Relaxed structures: InAlP2

In InAlP2, one Al atom in 9 was replaced by Si or Pb. All runs used one cell of 36 atoms, in which the atoms and the lattice relaxed.

Si substituting for Al in InAlP2 (P3m1), 1 in 9, spin-polarized, relaxed in PBE (ABINIT):
{"group": "R3m", "cell": {"a": 12.127, "c": 19.934}, "sites": [["Al", "3a", 0, 0, 0.2217], ["Al", "3a", 0, 0, 0.5556], ["Al", "18c", 0.0008, 0.334, 0.8889], ["In", "9b", 0.2213, 0.1107, 0.3905], ["In", "9b", 0.2215, 0.1108, 0.7236], ["In", "9b", 0.2219, 0.4438, 0.7217], ["P", "3a", 0, 0, 0.0033], ["P", "3a", 0, 0, 0.3409], ["P", "3a", 0, 0, 0.6749], ["P", "9b", 0.2181, 0.1091, 0.8542], ["P", "9b", 0.2216, 0.1108, 0.185], ["P", "9b", 0.2219, 0.1109, 0.5197], ["P", "18c", 0.0002, 0.3325, 0.3414], ["Si", "3a", 0, 0, 0.888]]}

Pb substituting for Al in InAlP2 (P3m1), 1 in 9, spin-polarized, relaxed in PBE (ABINIT):
{"group": "R3m", "cell": {"a": 12.248, "c": 20.05}, "sites": [["Al", "3a", 0, 0, 0.2215], ["Al", "3a", 0, 0, 0.557], ["Al", "18c", 0.0043, 0.3343, 0.2221], ["In", "9b", 0.22, 0.44, 0.3868], ["In", "9b", 0.2204, 0.4409, 0.7253], ["In", "9b", 0.2217, 0.1109, 0.3899], ["P", "3a", 0, 0, 0.0194], ["P", "3a", 0, 0, 0.3413], ["P", "3a", 0, 0, 0.677], ["P", "9b", 0.2085, 0.417, 0.5146], ["P", "9b", 0.2215, 0.443, 0.8542], ["P", "9b", 0.2215, 0.1108, 0.5195], ["P", "18c", 0.0011, 0.3321, 0.0075], ["Pb", "3a", 0, 0, 0.8851]]}
